Crystal record: Mo4ZrN5 (Immm)

Mo4ZrN5 was derived from Hf4ZrN5 (Immm; itself made from HfN by substitution) by replacing Hf by Mo.

The geometry is from PBE (GPAW, 850 eV cutoff) under symmetry constraints. Single-point runs followed with r2SCAN+rVV10 (VASP). Values from the machine-learned potential PET-MAD-S 1.6 and LDA (VASP) follow a separate relaxation.

Computing times, on virtual CPUs of a shared server
Method | k-points | One run
PBE (GPAW) | 10×10×10 | 23 min on 8 CPUs
LDA (VASP) | 10×10×10 | not given
r2SCAN+rVV10 (VASP) | 10×10×10 | not given
PET-MAD-S 1.6 | n/a | under 1 s on 1 CPU
One run is the wall time to compute the 10-atom cell from scratch, at fixed geometry with those k-points, plus any analysis of its bands, orbitals and charges, which differs between methods.

A machine-learned potential finds that this structure, once disturbed, distorts and gains at least 63 meV per atom. The density of states is a broadened average over interpolated bands, and can be 20% or more from the value at the Fermi level itself.

The crystal is orthorhombic (Immm). Its primitive cell in POSCAR format:
Mo4ZrN5
1.0
-2.9969 0 0
0 4.2955 0
1.4985 -2.1477 -8.2381
N Zr Mo
5 1 4
Direct
0.7112 0.2112 0.4224
0.0951 0.5951 0.1902
0.5 0 0
0.9049 0.4049 0.8098
0.2888 0.7888 0.5776
0.5 0.5 0
0.6846 0.6846 0.3691
0.1135 0.1135 0.227
0.8865 0.8865 0.773
0.3154 0.3154 0.6309

Property | Method and value
Formation energy (eV/atom) | PBE gives −0.453, PET-MAD-S 1.6 gives −0.571, LDA gives −0.863
Volume per atom (Å³) | PBE gives 10.60, PET-MAD-S 1.6 gives 10.64, LDA gives 10.18
Density of states at E_F (states/eV per atom) | PBE gives 0.54, r2SCAN+rVV10 gives 0.48, LDA gives 0.50

It has no band gap in PBE, and the states at the Fermi level are mainly Mo d.

At 0 K, PET-MAD-S 1.6 finds it unstable, with imaginary vibration at the zone centre (down to 247i cm⁻¹).